Relaxed structures from a DFT study of Ni on Pb's site in Pb2ZrTiO6 (R3m)

They can include metastable forms and reference structures, such as a clean host or a free molecule. Learned potentials proposed many of the starting structures, and made any amorphous part.

A periodic cell (NiO36Pb11Ti6Zr6, charge +1, atomic moments summing to 1 μB), relaxed in r2SCAN:
60
Lattice="5.7339 -6.621 -4.7477 -2.867 8.2762 -4.7477 5.7339 6.621 4.7477" pbc="T T T"
O 4.332 2.328 -7.651
Ti 2.819 1.626 -6.244
O 4.312 0.82 -5.367
O 2.959 3.329 -5.337
O 4.373 5.743 -5.307
O 7.191 5.783 -5.343
O 1.475 5.854 -5.299
O 5.541 -1.686 -5.239
Pb 2.928 -1.546 -4.868
Pb 5.505 3.429 -4.9
Pb 3.053 8.13 -4.707
Zr 5.829 -0.052 -4.02
Zr 8.515 4.988 -3.891
Zr 2.775 4.874 -3.836
O 3.058 -3.164 -2.863
O 7.24 -0.913 -2.862
O 4.148 -0.641 -2.856
O 7.085 3.961 -2.853
O 4.44 4.182 -2.908
O 2.997 6.669 -2.859
O 1.559 9.005 -2.913
O 7.333 9.13 -2.879
O 5.452 1.647 -2.787
O 1.269 4.128 -2.778
O 8.611 6.699 -2.836
O 4.311 9.01 -2.81
Pb -0.173 6.748 -2.58
Pb 5.701 -3.331 -2.455
Pb 8.737 1.817 -2.498
Pb 5.501 6.644 -2.495
Ni 4.053 0.959 -1.883
Ti 2.821 -1.75 -1.552
Ti 8.581 -1.607 -1.522
Ti 0.07 3.281 -1.479
Ti 5.771 3.374 -1.531
Ti 2.84 8.339 -1.514
O 2.963 0.099 -0.737
O 4.227 2.408 -0.716
O 9.976 2.442 -0.592
O 1.451 7.444 -0.558
O 2.926 9.93 -0.566
O 8.612 -0.04 -0.489
O 7.112 2.491 -0.515
O 5.622 4.919 -0.516
O 4.288 7.424 -0.529
O 7.2 7.428 -0.521
O 4.386 12.421 -0.469
O 1.272 2.505 -0.355
Pb 11.419 0.105 -0.058
Pb 3.008 5.06 -0.083
Pb 5.561 9.936 -0.016
Zr 2.867 1.693 0.811
Zr 8.598 1.694 0.849
Zr 5.81 6.669 0.914
O 3.016 3.382 1.861
O 7.176 5.584 1.91
O 4.245 5.735 1.882
O 5.635 8.379 1.932
O 4.268 10.65 1.869
Pb 5.58 3.44 2.216

A periodic cell (NiO36Pb11Ti6Zr6, charge +2), relaxed in r2SCAN:
60
Lattice="5.7339 -6.621 -4.7477 -2.867 8.2762 -4.7477 5.7339 6.621 4.7477" pbc="T T T"
O 4.301 2.3 -7.547
Ti 2.986 1.62 -6.371
O 5.917 -1.631 -5.361
O 4.305 0.768 -5.256
O 4.228 5.777 -5.291
O 7.09 5.629 -5.241
O 2.777 3.156 -5.115
O 1.328 5.632 -5.142
Pb 5.777 3.322 -4.797
Ni 1.463 2.416 -4
Zr 5.649 0.018 -3.856
Zr 8.574 5.057 -3.875
Zr 2.963 4.953 -3.817
O -1.152 4.207 -2.979
O 7.26 -0.915 -2.882
O 7.296 3.858 -2.906
O 4.322 8.817 -2.9
O 7.351 8.977 -2.947
O 4.342 -1.141 -2.777
O 1.555 3.829 -2.808
O 4.583 4.205 -2.829
O 2.719 6.657 -2.779
O 1.596 9.142 -2.802
O 5.797 1.686 -2.732
Pb 5.651 -3.192 -2.459
Pb 8.439 1.702 -2.527
O 8.454 6.528 -2.525
Pb 0.082 6.703 -2.497
Pb 5.729 6.699 -2.497
O 5.691 11.353 -2.478
Ti 2.834 -1.443 -1.596
Ti 8.564 -1.678 -1.511
Ti 0.048 3.339 -1.501
Ti 5.687 3.265 -1.504
Ti 2.914 8.232 -1.48
O 8.637 -0.069 -0.56
O 10.074 2.462 -0.602
O 6.034 5.004 -0.607
O 4.267 7.267 -0.552
O 3.298 9.947 -0.596
O 2.986 -0.027 -0.475
O 7.228 2.486 -0.488
O 4.315 12.52 -0.462
O 4.418 2.63 -0.354
O 1.469 7.608 -0.435
O 7.155 7.606 -0.408
Pb 5.479 10.606 -0.363
O 1.286 2.443 -0.349
Pb 8.428 4.982 -0.315
Pb 0.001 0.302 -0.249
Pb 2.749 4.959 -0.066
Pb 5.697 0.01 -0.037
Zr 8.6 1.591 0.835
Zr 2.886 1.686 0.787
Zr 5.68 6.547 0.848
O 7.31 5.63 1.836
O 2.873 3.365 1.927
O 5.892 8.33 1.862
O 4.3 5.622 1.955
Pb 5.555 3.312 2.188

A periodic cell (NiO36Pb11Ti6Zr6, charge +1, net moment 1 μB), relaxed in HSE06:
60
Lattice="5.7339 -6.621 -4.7477 -2.867 8.2762 -4.7477 5.7339 6.621 4.7477" pbc="T T T"
O 4.332 2.326 -7.682
Ti 2.813 1.624 -6.228
O 4.3 0.824 -5.384
O 7.181 5.782 -5.35
O 5.562 -1.685 -5.25
O 2.951 3.319 -5.342
O 4.377 5.74 -5.336
O 1.465 5.826 -5.323
Pb 5.515 3.434 -4.877
Pb 5.684 -6.511 -4.764
Pb 2.922 -1.547 -4.832
Pb 3.037 8.135 -4.665
Zr 5.844 -0.056 -4.02
Zr 8.505 4.992 -3.88
Zr 2.767 4.866 -3.822
O 3.031 -3.16 -2.869
O 7.249 -0.919 -2.881
O 4.157 -0.627 -2.868
O 7.071 3.967 -2.867
O 4.43 4.173 -2.93
O 2.992 6.66 -2.877
O 1.553 9.005 -2.914
O 7.315 9.121 -2.885
O 5.464 1.627 -2.787
O 1.265 4.116 -2.788
O 8.604 6.701 -2.85
O 4.303 9.01 -2.836
Pb 8.747 1.829 -2.466
Pb 5.493 6.646 -2.457
Pb -0.176 6.768 -2.546
Pb 5.708 -3.338 -2.422
Ni 4.071 0.95 -1.88
Ti 2.82 -1.763 -1.538
Ti 8.579 -1.602 -1.508
Ti 0.081 3.282 -1.458
Ti 5.787 3.375 -1.52
Ti 2.835 8.351 -1.493
O 2.993 0.085 -0.74
O 4.238 2.396 -0.731
O 9.976 2.454 -0.593
O 1.454 7.45 -0.563
O 2.912 9.923 -0.576
O 8.606 -0.047 -0.507
O 7.117 2.506 -0.528
O 5.63 4.909 -0.533
O 4.283 7.435 -0.547
O 7.204 7.43 -0.528
O 4.378 12.439 -0.491
O 1.27 2.509 -0.377
Pb 3.007 5.052 -0.045
Pb 5.577 9.94 0.027
Zr 2.882 1.685 0.803
Zr 8.608 1.7 0.859
Zr 5.81 6.671 0.921
O 3.02 3.379 1.831
O 4.258 10.657 1.844
O 7.181 5.6 1.893
O 4.251 5.734 1.866
O 5.627 8.378 1.919
Pb 5.576 3.453 2.245

A periodic cell (NiO36Pb11Ti6Zr6), relaxed in HSE06:
60
Lattice="5.7339 -6.621 -4.7477 -2.867 8.2762 -4.7477 5.7339 6.621 4.7477" pbc="T T T"
O 4.327 2.346 -7.671
Ti 2.809 1.62 -6.232
O 4.296 0.827 -5.381
O 7.191 5.792 -5.358
O 5.581 -1.663 -5.28
O 2.943 3.316 -5.336
O 1.474 5.821 -5.323
O 4.37 5.765 -5.334
Pb 5.704 -6.526 -4.768
Pb 2.93 -1.569 -4.786
Pb 5.502 3.344 -4.822
Pb 3.019 8.148 -4.698
Zr 5.826 -0.027 -3.972
Zr 8.499 4.995 -3.887
Zr 2.767 4.876 -3.835
O 3.033 -3.17 -2.874
O 7.256 -0.914 -2.882
O 4.182 -0.671 -2.862
O 5.528 1.695 -2.858
O 7.081 3.991 -2.862
O 4.423 4.197 -2.918
O 2.973 6.664 -2.87
O 8.604 6.715 -2.865
O 1.565 9.023 -2.916
O 7.327 9.134 -2.888
O 1.259 4.127 -2.806
O 4.307 9.017 -2.825
Pb 8.741 1.834 -2.462
Pb 5.472 6.606 -2.46
Pb -0.166 6.731 -2.514
Pb 5.679 -3.34 -2.421
Ni 4.131 0.921 -1.852
Ti 2.813 -1.702 -1.51
Ti 8.576 -1.61 -1.502
Ti 0.075 3.297 -1.461
Ti 5.764 3.345 -1.519
Ti 2.829 8.341 -1.501
O 2.939 0.042 -0.691
O 4.275 2.399 -0.704
O 9.983 2.468 -0.595
O 4.284 7.437 -0.552
O 1.437 7.459 -0.579
O 2.906 9.919 -0.572
O 8.619 -0.043 -0.517
O 7.128 2.496 -0.537
O 5.631 4.911 -0.541
O 7.196 7.435 -0.539
O 4.382 12.432 -0.491
O 1.28 2.53 -0.386
Pb 2.989 5.023 -0.03
Pb 5.56 9.95 0.013
Zr 2.882 1.659 0.774
Zr 8.598 1.699 0.869
Zr 5.802 6.671 0.914
O 3.033 3.379 1.812
O 4.26 10.665 1.838
O 7.187 5.602 1.882
O 4.254 5.735 1.857
O 5.628 8.383 1.906
Pb 5.557 3.434 2.235

A periodic cell (NiO36Pb11Ti6Zr6, charge -1, net moment 1 μB), relaxed in HSE06:
60
Lattice="5.7339 -6.621 -4.7477 -2.867 8.2762 -4.7477 5.7339 6.621 4.7477" pbc="T T T"
O 4.3 2.4 -7.647
Ti 2.818 1.63 -6.231
O 4.288 0.821 -5.365
O 5.642 -1.658 -5.305
O 2.974 3.323 -5.341
O 1.392 5.795 -5.284
O 4.305 5.838 -5.332
O 7.144 5.77 -5.349
Pb 2.909 -1.662 -4.777
Pb 5.612 3.316 -4.776
Pb 3.069 8.151 -4.769
Zr 5.751 -0.006 -3.925
Zr 2.789 4.874 -3.857
Zr 8.527 5.023 -3.891
O 7.233 -0.862 -2.893
O 4.172 -0.849 -2.877
O 5.632 1.758 -2.901
O 7.119 4.025 -2.858
O 4.449 4.224 -2.914
O 2.934 6.656 -2.888
O 8.61 6.734 -2.868
O 1.539 9.014 -2.898
O 7.333 9.134 -2.884
O 1.29 4.083 -2.824
O 4.284 9.002 -2.836
Pb 5.942 -3.385 -2.487
Pb 8.681 1.84 -2.46
Pb 5.497 6.551 -2.464
Pb -0.083 6.757 -2.474
Ni 4.086 0.925 -1.827
Ti 2.899 -1.675 -1.497
Ti 8.619 -1.632 -1.507
Ti 0.059 3.314 -1.474
Ti 5.742 3.323 -1.498
Ti 2.83 8.332 -1.513
O 2.794 -0.043 -0.562
O 8.593 -0.024 -0.561
O 9.928 2.546 -0.596
O 4.271 2.557 -0.584
O 5.711 4.959 -0.588
O 1.41 7.443 -0.595
O 4.249 7.379 -0.571
O 4.305 12.371 -0.585
O 7.094 2.466 -0.543
O 7.179 7.484 -0.532
O 2.911 9.871 -0.542
O 1.228 2.476 -0.394
Pb 0.113 0.12 -0.035
Pb 2.927 5.041 -0.03
Pb 5.589 9.991 -0.005
Zr 2.945 1.672 0.787
Zr 8.641 1.654 0.881
Zr 5.779 6.688 0.881
O 4.239 5.668 1.836
O 4.309 10.715 1.824
O 2.78 3.376 1.869
O 8.583 3.405 1.864
O 7.145 5.623 1.876
O 5.574 8.376 1.908
Pb 5.815 3.522 2.24

A periodic cell (NiO36Pb11Ti6Zr6, charge -2), relaxed in HSE06:
60
Lattice="5.7339 -6.621 -4.7477 -2.867 8.2762 -4.7477 5.7339 6.621 4.7477" pbc="T T T"
O 4.31 2.338 -7.656
Ti 2.833 1.647 -6.214
O 5.753 -1.627 -5.405
O 4.225 0.762 -5.315
O 2.948 3.312 -5.338
O 1.406 5.822 -5.315
O 7.074 5.763 -5.284
O 4.28 5.857 -5.297
Pb 5.716 3.385 -4.774
Pb 3.066 8.108 -4.803
Zr 2.823 4.894 -3.874
Zr 8.598 5.025 -3.911
Zr 5.599 -0.007 -3.825
O 4.249 -1.378 -3.127
O 7.159 -0.867 -2.893
O 1.317 4.021 -2.886
O 7.125 4.006 -2.921
O 4.451 4.232 -2.907
O 1.521 9.039 -2.886
O 7.325 9.122 -2.905
O 5.535 1.754 -2.799
O 2.787 6.63 -2.814
O 8.519 6.717 -2.846
O 4.272 8.948 -2.838
Pb 5.882 -3.313 -2.516
Pb 8.722 1.77 -2.464
Pb 5.621 6.552 -2.427
Pb 0.024 6.721 -2.423
Ti 2.981 -1.556 -1.603
Ni 4.187 1.079 -1.637
Ti 8.642 -1.671 -1.519
Ti 0.086 3.324 -1.497
Ti 5.692 3.312 -1.489
Ti 2.825 8.304 -1.497
O 2.898 0.06 -0.657
O 8.597 0.004 -0.613
O 9.909 2.605 -0.578
O 5.782 5.043 -0.619
O 7.099 7.575 -0.563
O 2.925 9.931 -0.595
O 4.265 12.519 -0.57
O 7.073 2.493 -0.539
O 4.21 7.397 -0.544
O 1.355 7.534 -0.536
O 1.244 2.492 -0.397
O 4.248 2.768 -0.44
Pb 8.622 4.82 -0.189
Pb 0.145 0.051 -0.002
Pb 2.852 5.092 -0.019
Pb 5.665 9.96 -0.017
Zr 2.949 1.697 0.813
Zr 8.625 1.606 0.873
Zr 5.794 6.645 0.877
O 4.221 5.694 1.842
O 7.24 5.683 1.829
O 4.332 10.725 1.83
O 8.373 3.277 1.93
O 2.719 3.388 1.926
O 5.542 8.358 1.904
Pb 5.992 3.404 2.256

A periodic cell (NiO36Pb11Ti6Zr6, charge +2), relaxed in HSE06:
60
Lattice="5.7339 -6.621 -4.7477 -2.867 8.2762 -4.7477 5.7339 6.621 4.7477" pbc="T T T"
O 4.098 2.432 -7.645
Ti 2.897 1.644 -6.249
O 2.688 3.343 -5.353
O 5.953 -1.645 -5.306
O 4.176 0.763 -5.287
O 7.151 5.783 -5.34
O 1.435 5.992 -5.28
O 4.348 5.801 -5.15
O 4.58 -4.133 -5.134
Pb 6.068 3.268 -5.117
Pb 0.168 3.252 -4.96
Pb 2.901 -1.514 -4.916
Zr 5.689 0.012 -3.871
Zr 8.666 4.984 -3.907
Zr 2.894 4.861 -3.845
O 4.244 -1.121 -3.002
O 6.936 3.996 -3.011
O 1.16 4.236 -3.043
O 1.392 8.971 -2.851
O 7.126 8.978 -2.89
O 8.409 6.654 -2.829
O 4.193 9.008 -2.849
O 7.201 -0.745 -2.73
O 2.734 6.581 -2.688
Pb 8.719 1.332 -2.617
Pb 5.546 -3.322 -2.545
O 5.19 1.559 -2.508
O 3.942 3.684 -2.506
Pb 0.232 6.503 -2.505
Pb 5.884 6.804 -2.53
Ni 3.527 2.018 -1.753
Ti -0.079 3.317 -1.652
Ti 2.904 -1.652 -1.624
Ti 8.5 -1.712 -1.484
Ti 5.925 3.413 -1.549
Ti 2.949 8.264 -1.534
O 3.191 0.361 -0.883
O 1.965 2.579 -0.87
O 8.706 0.002 -0.557
O 7.241 2.553 -0.605
O 5.784 4.977 -0.63
O 7.104 7.504 -0.577
O 2.767 9.985 -0.61
O 4.236 7.514 -0.494
O 4.324 12.517 -0.507
O 1.361 7.646 -0.367
O 4.442 2.532 -0.337
Pb 2.807 4.878 -0.165
Pb 5.597 -0.064 -0.148
Pb 11.243 -0.008 -0.106
Zr 8.524 1.669 0.832
Zr 2.78 1.626 0.93
Zr 5.78 6.639 0.868
O 7.238 5.636 1.836
O 2.756 3.405 1.909
O 4.253 5.796 1.898
O 5.654 8.395 1.9
O 8.633 3.303 2.05
O 4.263 10.73 2.078
Pb 5.743 3.494 2.309

A periodic cell (NiO36Pb11Ti6Zr6, net moment 2 μB), relaxed in HSE06:
60
Lattice="5.7339 -6.621 -4.7477 -2.867 8.2762 -4.7477 5.7339 6.621 4.7477" pbc="T T T"
O 4.315 2.345 -7.665
Ti 2.82 1.627 -6.228
O 4.306 0.837 -5.37
O 5.609 -1.66 -5.305
O 2.95 3.317 -5.336
O 1.46 5.803 -5.329
O 4.349 5.788 -5.321
O 7.181 5.79 -5.344
Pb 5.725 -6.521 -4.764
Pb 2.953 -1.597 -4.793
Pb 5.55 3.349 -4.802
Pb 2.993 8.159 -4.689
Zr 5.827 -0.041 -3.967
Zr 8.51 4.998 -3.878
Zr 2.781 4.877 -3.84
O 7.253 -0.922 -2.881
O 4.18 -0.761 -2.926
O 7.085 3.995 -2.865
O 4.425 4.185 -2.912
O 2.96 6.671 -2.884
O 8.609 6.71 -2.852
O 1.552 9.021 -2.902
O 4.286 9.001 -2.851
O 7.319 9.113 -2.887
O 5.562 1.687 -2.847
O 1.279 4.099 -2.814
Pb 8.73 1.831 -2.457
Pb 5.499 6.614 -2.458
Pb -0.154 6.75 -2.512
Pb 5.705 -3.325 -2.42
Ni 3.957 1.028 -1.992
Ti 2.825 -1.725 -1.516
Ti 8.571 -1.62 -1.499
Ti 0.079 3.296 -1.469
Ti 5.767 3.352 -1.495
Ti 2.834 8.333 -1.49
O 2.962 0.027 -0.67
O 4.258 2.509 -0.643
O 9.977 2.486 -0.587
O 5.664 4.953 -0.569
O 4.283 7.439 -0.559
O 1.442 7.46 -0.575
O 2.908 9.919 -0.577
O 8.612 -0.031 -0.54
O 7.122 2.502 -0.532
O 7.202 7.455 -0.526
O 4.37 12.418 -0.51
O 1.28 2.503 -0.398
Pb 2.995 4.991 -0.037
Pb 5.577 9.943 0.01
Zr 2.89 1.674 0.804
Zr 8.605 1.683 0.869
Zr 5.806 6.664 0.909
O 4.257 5.702 1.845
O 4.277 10.664 1.833
O 2.972 3.372 1.864
O 8.719 3.423 1.89
O 7.19 5.615 1.895
O 5.625 8.372 1.915
Pb 5.586 3.45 2.253

A periodic cell (NiO36Pb11Ti6Zr6, charge +2), relaxed in HSE06:
60
Lattice="5.7339 -6.621 -4.7477 -2.867 8.2762 -4.7477 5.7339 6.621 4.7477" pbc="T T T"
O 4.29 2.324 -7.539
Ti 2.994 1.624 -6.351
O 5.886 -1.648 -5.377
O 4.324 0.78 -5.263
O 7.102 5.645 -5.261
O 4.24 5.763 -5.302
O 1.31 5.617 -5.152
O 2.775 3.153 -5.126
Pb -0.269 4.043 -5.094
Pb 5.778 3.311 -4.743
Ni 1.456 2.417 -4.024
Zr 8.572 5.08 -3.878
Zr 5.649 0.016 -3.831
Zr 2.962 4.94 -3.807
O -1.144 4.191 -3.042
O 7.344 8.967 -2.957
O 7.24 -0.934 -2.886
O 7.31 3.876 -2.917
O 4.322 8.793 -2.93
O 4.324 -1.13 -2.78
O 5.802 1.69 -2.754
O 1.535 3.826 -2.841
O 4.578 4.188 -2.831
O 2.746 6.641 -2.784
O 1.588 9.126 -2.825
O 8.5 6.55 -2.557
Pb 8.448 1.738 -2.502
Pb 0.095 6.725 -2.458
Pb 5.732 6.698 -2.466
O 5.67 11.3 -2.459
Pb 5.646 -3.178 -2.43
Ti 2.821 -1.411 -1.588
Ti 8.567 -1.672 -1.496
Ti 0.065 3.327 -1.482
Ti 5.674 3.253 -1.48
Ti 2.931 8.219 -1.474
O 8.634 -0.088 -0.571
O 10.071 2.465 -0.625
O 6.017 4.982 -0.596
O 4.278 7.274 -0.568
O 3.332 9.937 -0.63
O 2.951 -0.021 -0.493
O 7.231 2.474 -0.502
O 1.493 7.584 -0.463
O 4.301 12.54 -0.481
O 1.292 2.452 -0.359
O 4.427 2.606 -0.375
O 7.168 7.59 -0.42
Pb 8.4 5.007 -0.268
Pb -0.003 0.315 -0.208
Pb 5.708 0.012 0.008
Pb 2.741 4.962 -0.016
Zr 8.603 1.574 0.847
Zr 2.883 1.69 0.806
Zr 5.683 6.561 0.855
O 7.307 5.628 1.838
O 5.9 8.333 1.839
O 2.886 3.366 1.912
O 4.292 5.64 1.939
Pb 5.542 3.313 2.205

A periodic cell (NiO36Pb11Ti6Zr6, charge +1, net moment 1 μB), relaxed in DD-RSH-CAM:
60
Lattice="5.7339 -6.621 -4.7477 -2.867 8.2762 -4.7477 5.7339 6.621 4.7477" pbc="T T T"
O 4.323 2.333 -7.681
Pb 2.833 4.949 -7.129
Ti 2.803 1.62 -6.229
O 4.286 0.815 -5.387
O 4.362 5.755 -5.361
O 7.169 5.787 -5.361
O 5.59 -1.684 -5.259
O 2.95 3.309 -5.338
O 1.443 5.788 -5.329
Pb 2.92 -1.548 -4.793
Pb 5.497 3.415 -4.834
Pb 5.692 -6.506 -4.749
Pb 3.032 8.138 -4.611
Zr 5.871 -0.048 -4.024
Zr 8.492 5.006 -3.884
Zr 2.752 4.854 -3.822
O 3.002 -3.155 -2.871
O 7.282 -0.92 -2.905
O 4.213 -0.659 -2.85
O 7.056 4.002 -2.869
O 4.405 4.162 -2.924
O 2.989 6.667 -2.92
O 8.603 6.717 -2.86
O 1.552 9.006 -2.905
O 4.275 9.004 -2.876
O 7.305 9.117 -2.882
O 5.529 1.653 -2.835
O 1.253 4.102 -2.797
Pb -0.201 6.779 -2.528
Pb 8.746 1.839 -2.443
Pb 5.484 6.639 -2.433
Ni 4.153 0.904 -1.854
Ti 2.808 -1.749 -1.519
Ti 8.57 -1.594 -1.509
Ti 5.807 3.369 -1.531
Ti 2.826 8.36 -1.486
Ti 0.085 3.289 -1.448
O 2.972 0.047 -0.707
O 4.285 2.362 -0.719
O 7.148 2.534 -0.551
O 9.987 2.452 -0.588
O 5.638 4.91 -0.554
O 4.281 7.445 -0.571
O 1.452 7.458 -0.583
O 2.9 9.921 -0.58
O 8.579 -0.042 -0.525
O 7.201 7.433 -0.532
O 4.361 12.444 -0.507
O 1.289 2.505 -0.401
Pb 3.011 5.019 -0.02
Pb 5.557 9.95 0.049
Zr 2.874 1.668 0.797
Zr 8.614 1.713 0.866
Zr 5.808 6.678 0.926
O 3.032 3.376 1.805
O 4.242 10.669 1.833
O 7.214 5.638 1.876
O 4.264 5.72 1.857
O 5.613 8.385 1.913
Pb 5.55 3.455 2.26

A periodic cell (NiO36Pb11Ti6Zr6, charge -1, net moment 1 μB), relaxed in DD-RSH-CAM:
60
Lattice="5.7339 -6.621 -4.7477 -2.867 8.2762 -4.7477 5.7339 6.621 4.7477" pbc="T T T"
O 4.289 2.424 -7.657
Ti 2.813 1.627 -6.232
O 4.298 0.833 -5.375
O 4.314 5.825 -5.35
O 7.156 5.794 -5.357
O 5.643 -1.658 -5.316
O 2.959 3.318 -5.345
O 1.391 5.784 -5.297
Pb 2.906 -1.659 -4.741
Pb 5.611 3.298 -4.743
Pb 3.059 8.141 -4.739
Zr 5.763 -0.019 -3.928
Zr 2.783 4.866 -3.854
Zr 8.521 5.028 -3.883
O 7.24 -0.877 -2.909
O 4.17 -0.844 -2.89
O 5.637 1.754 -2.911
O 7.095 4.047 -2.873
O 4.43 4.203 -2.915
O 2.944 6.652 -2.901
O 8.628 6.741 -2.873
O 1.528 8.998 -2.895
O 4.261 9.014 -2.859
O 7.316 9.111 -2.882
O 1.272 4.089 -2.836
Pb 5.949 -3.384 -2.452
Pb -0.082 6.756 -2.454
Pb 8.679 1.843 -2.427
Pb 5.484 6.547 -2.442
Ni 4.075 0.936 -1.846
Ti 2.894 -1.679 -1.488
Ti 8.621 -1.626 -1.508
Ti 0.067 3.308 -1.472
Ti 5.741 3.329 -1.495
Ti 2.826 8.34 -1.509
O 2.805 -0.053 -0.561
O 8.581 -0.02 -0.573
O 4.293 2.545 -0.575
O 7.119 2.497 -0.57
O 9.951 2.523 -0.594
O 5.7 4.965 -0.598
O 1.416 7.436 -0.603
O 4.259 7.401 -0.583
O 2.895 9.879 -0.556
O 4.303 12.373 -0.593
O 7.187 7.475 -0.538
O 1.254 2.489 -0.417
Pb 0.128 0.13 -0.01
Pb 2.939 5.015 -0.006
Pb 5.57 9.985 0.021
Zr 2.945 1.673 0.793
Zr 8.642 1.652 0.888
Zr 5.781 6.692 0.886
O 4.238 5.681 1.829
O 4.288 10.704 1.818
O 2.804 3.38 1.854
O 8.58 3.403 1.861
O 7.145 5.622 1.866
O 5.587 8.385 1.896
Pb 5.808 3.529 2.267

A periodic cell (NiO36Pb11Ti6Zr6, charge -2), relaxed in DD-RSH-CAM:
60
Lattice="5.7339 -6.621 -4.7477 -2.867 8.2762 -4.7477 5.7339 6.621 4.7477" pbc="T T T"
O 4.304 2.411 -7.656
Ti 2.801 1.636 -6.201
O 5.698 -1.618 -5.451
O 1.471 5.893 -5.371
O 4.241 0.801 -5.323
O 2.899 3.296 -5.319
O 7.08 5.824 -5.262
O 4.283 5.865 -5.309
Pb 3.07 8.039 -4.8
Pb 5.694 3.309 -4.687
Pb -2.651 8.291 -4.719
Zr 2.815 4.878 -3.879
Zr 8.582 5.034 -3.908
Zr 5.531 -0.04 -3.82
O 4.264 -1.501 -3.233
O 7.105 -0.886 -2.923
O 7.076 4.021 -2.921
O 1.276 4.075 -2.902
O 4.418 4.229 -2.896
O 2.84 6.645 -2.857
O 8.596 6.731 -2.85
O 1.515 9.034 -2.852
O 7.315 9.074 -2.892
O 5.465 1.744 -2.782
O 4.263 8.975 -2.83
Pb 5.879 -3.304 -2.48
Pb 8.749 1.71 -2.447
Pb 5.529 6.568 -2.401
Pb 0.022 6.714 -2.379
Ti 3.064 -1.467 -1.688
Ni 4.107 1.049 -1.691
Ti 8.672 -1.681 -1.502
Ti 0.103 3.314 -1.499
Ti 5.715 3.35 -1.465
Ti 2.812 8.333 -1.497
O 8.551 0.014 -0.618
O 2.905 0.143 -0.631
O 7.106 2.542 -0.573
O 9.931 2.576 -0.586
O 5.73 5.017 -0.592
O 4.234 7.421 -0.567
O 7.113 7.53 -0.559
O 2.905 9.926 -0.585
O 4.282 2.638 -0.506
O 1.382 7.509 -0.542
O 4.26 12.498 -0.546
O 1.28 2.572 -0.403
Pb 8.663 4.71 -0.265
Pb 2.797 5.12 0.035
Pb 5.627 9.967 0.01
Zr 8.64 1.56 0.882
Zr 2.963 1.719 0.874
Zr 5.81 6.646 0.898
O 4.285 10.685 1.82
O 8.385 3.26 1.894
O 2.792 3.449 1.917
O 7.25 5.69 1.852
O 4.179 5.79 1.855
O 5.588 8.376 1.894
Pb 6.102 3.411 2.285

A periodic cell (NiO36Pb11Ti6Zr6, charge +2), relaxed in DD-RSH-CAM:
60
Lattice="5.7339 -6.621 -4.7477 -2.867 8.2762 -4.7477 5.7339 6.621 4.7477" pbc="T T T"
O 4.116 2.453 -7.637
Ti 2.905 1.631 -6.256
O 2.682 3.341 -5.353
O 5.924 -1.675 -5.326
O 4.171 0.763 -5.292
O 7.133 5.761 -5.343
O 1.406 5.958 -5.316
O 4.519 -4.16 -5.217
O 4.32 5.777 -5.194
Pb 6.097 3.27 -5.086
Pb 2.876 -1.515 -4.881
Pb 0.169 3.267 -4.934
Zr 8.643 5.022 -3.911
Zr 5.675 0.011 -3.846
Zr 2.904 4.822 -3.81
O 4.225 -1.095 -2.999
O 6.946 4.003 -3.004
O 1.172 4.216 -3.035
O 8.438 6.693 -2.851
O 7.131 9.005 -2.909
O 7.213 -0.764 -2.76
O 1.422 8.962 -2.847
O 4.199 8.996 -2.836
O 2.746 6.578 -2.738
Pb 8.722 1.337 -2.551
O 5.203 1.556 -2.53
O 3.957 3.661 -2.49
Pb 5.823 6.834 -2.48
Pb 5.58 -3.34 -2.45
Pb 0.249 6.513 -2.45
Ni 3.566 2.005 -1.727
Ti -0.133 3.35 -1.677
Ti 2.903 -1.655 -1.639
Ti 8.493 -1.718 -1.475
Ti 5.932 3.415 -1.54
Ti 2.93 8.283 -1.517
O 3.225 0.364 -0.875
O 2.049 2.557 -0.848
O 8.689 -0.015 -0.561
O 7.24 2.546 -0.612
O 5.79 4.974 -0.63
O 7.115 7.506 -0.599
O 2.743 9.95 -0.598
O 4.286 12.516 -0.553
O 4.256 7.5 -0.54
O 1.348 7.608 -0.416
O 4.489 2.503 -0.346
Pb 5.597 -0.109 -0.097
Pb 11.234 0.044 -0.074
Pb 2.776 4.862 -0.128
Zr 8.508 1.682 0.846
Zr 2.807 1.625 0.946
Zr 5.771 6.666 0.863
O 7.237 5.663 1.821
O 2.778 3.414 1.896
O 4.267 5.799 1.905
O 5.663 8.421 1.854
O 8.6 3.34 2.005
O 4.268 10.746 2.037
Pb 5.746 3.554 2.302

A periodic cell (NiO36Pb11Ti6Zr6, net moment 2 μB), relaxed in DD-RSH-CAM:
60
Lattice="5.7339 -6.621 -4.7477 -2.867 8.2762 -4.7477 5.7339 6.621 4.7477" pbc="T T T"
O 4.313 2.355 -7.673
Ti 2.813 1.629 -6.232
O 4.297 0.832 -5.383
O 7.177 5.792 -5.351
O 5.627 -1.666 -5.311
O 2.946 3.314 -5.342
O 1.453 5.784 -5.339
O 4.348 5.787 -5.341
Pb 2.956 -1.591 -4.761
Pb 5.554 3.33 -4.777
Pb 5.731 -6.511 -4.737
Pb 2.989 8.161 -4.666
Zr 5.848 -0.048 -3.973
Zr 8.501 4.998 -3.872
Zr 2.772 4.869 -3.835
O 7.273 -0.922 -2.895
O 4.186 -0.74 -2.931
O 5.568 1.686 -2.864
O 7.068 4.011 -2.871
O 4.409 4.162 -2.92
O 2.959 6.669 -2.903
O 8.611 6.717 -2.862
O 1.552 9.019 -2.902
O 4.278 9.006 -2.871
O 7.31 9.116 -2.886
O 1.273 4.092 -2.822
Pb -0.157 6.755 -2.492
Pb 5.707 -3.325 -2.391
Pb 8.725 1.831 -2.428
Pb 5.49 6.606 -2.432
Ni 3.93 1.033 -2
Ti 2.819 -1.721 -1.507
Ti 8.572 -1.613 -1.5
Ti 0.088 3.292 -1.469
Ti 5.771 3.351 -1.492
Ti 2.832 8.338 -1.492
O 2.957 0 -0.643
O 4.273 2.491 -0.648
O 9.989 2.485 -0.59
O 5.662 4.949 -0.572
O 4.283 7.446 -0.574
O 1.442 7.457 -0.59
O 2.9 9.914 -0.577
O 8.609 -0.029 -0.548
O 7.136 2.513 -0.548
O 7.2 7.455 -0.535
O 4.352 12.42 -0.526
O 1.299 2.504 -0.418
Pb 3.013 4.98 -0.011
Pb 5.567 9.948 0.034
Zr 2.896 1.666 0.807
Zr 8.609 1.689 0.873
Zr 5.809 6.669 0.912
O 2.987 3.376 1.842
O 4.274 5.702 1.847
O 4.265 10.668 1.829
O 8.705 3.432 1.88
O 7.206 5.646 1.891
O 5.62 8.376 1.905
Pb 5.589 3.446 2.284
